Relaxed structures: Mn2CoNiSb2

In Mn2CoNiSb2 at 6 GPa, every Sb atom was replaced by P or As. Each began in the structure of Mn2CoNiSb2, and the atoms and the lattice relaxed at 6 GPa within its symmetry.

Mn2CoNiP2 (R3m), at 6 GPa, spin-polarized, relaxed in PBEsol (VASP):
{"group": "R3m", "cell": {"a": 3.725, "c": 18.335}, "sites": [["Co", "3a", 0, 0, 0.9999], ["Mn", "3a", 0, 0, 0.1242], ["Mn", "3a", 0, 0, 0.6255], ["Ni", "3a", 0, 0, 0.5002], ["P", "3a", 0, 0, 0.3734], ["P", "3a", 0, 0, 0.8769]]}

Mn2CoNiAs2 (R3m), at 6 GPa, spin-polarized, relaxed in PBEsol (VASP):
{"group": "R3m", "cell": {"a": 3.835, "c": 18.864}, "sites": [["As", "3a", 0, 0, 0.1236], ["As", "3a", 0, 0, 0.6262], ["Co", "3a", 0, 0, 0.0001], ["Mn", "3a", 0, 0, 0.3742], ["Mn", "3a", 0, 0, 0.876], ["Ni", "3a", 0, 0, 0.5]]}
